Relaxed structures: KLaAl8

One point defect at a time was put into KLaAl8: Al vacancy (site 1 of 4); Al vacancy (site 3 of 4). The perfect cell has 30 atoms. Its lattice was held, and the atoms relaxed.

A neutral Al vacancy (site 1 of 4) in KLaAl8 (C2/m), 30-atom cell, relaxed in PBE (Quantum ESPRESSO):
29
Lattice="-3.3126 0 8.2174 6.0866 6.6417 -0.0049 -6.0866 6.6417 0.0049" pbc="T T T"
La -0.043 4.362 0.012
La -0.043 8.922 0.012
Al -3.411 4.394 1.036
Al -3.411 8.89 1.036
Al -2.128 1.938 1.501
Al -2.128 11.345 1.501
Al -1.944 6.642 1.562
Al 0.669 6.642 2.28
Al 0.366 2.156 2.48
Al 0.366 11.128 2.48
Al 1.797 4.359 3.008
Al 1.797 8.925 3.008
Al -4.229 6.642 3.073
K -1.625 4.446 4.099
K 4.388 6.642 4.13
K -1.625 8.838 4.099
Al -5.131 4.49 5.17
Al 0.858 6.642 5.19
Al -5.131 8.794 5.17
Al -3.754 2.212 5.655
Al -3.754 11.072 5.655
Al -3.618 6.642 5.788
Al -1.324 2.206 6.654
Al -1.324 11.077 6.654
Al 0.134 4.386 7.163
Al -5.949 6.642 7.19
Al -1.256 6.642 7.179
Al 0.134 8.898 7.163
La -9.363 6.642 8.17

A neutral Al vacancy (site 3 of 4) in KLaAl8 (C2/m), 30-atom cell, relaxed in PBE (Quantum ESPRESSO):
29
Lattice="-3.3126 0 8.2174 6.0866 6.6417 -0.0049 -6.0866 6.6417 0.0049" pbc="T T T"
La -6.092 6.642 0.031
Al -3.372 4.535 1.043
Al 2.653 6.642 1.044
Al -3.372 8.749 1.043
Al -1.994 2.265 1.551
Al -1.994 11.018 1.551
Al 0.235 6.642 2.349
Al 0.463 2.23 2.518
Al 0.463 11.054 2.518
Al 1.807 4.527 3.007
Al -4.2 6.642 2.982
Al 1.807 8.756 3.007
K -1.684 4.444 4.096
K -7.724 6.642 4.108
K -1.684 8.84 4.096
Al 0.92 6.642 5.073
Al -5.163 4.408 5.209
Al -5.163 8.876 5.209
Al -3.745 2.186 5.69
Al -3.79 6.642 5.724
Al -3.745 11.098 5.69
Al -1.315 6.642 6.648
Al -1.313 2.15 6.688
Al -1.313 11.133 6.688
Al 0.108 4.414 7.188
Al 0.108 8.87 7.188
Al -5.888 6.642 7.509
La -3.282 4.406 8.204
La -3.282 8.877 8.204
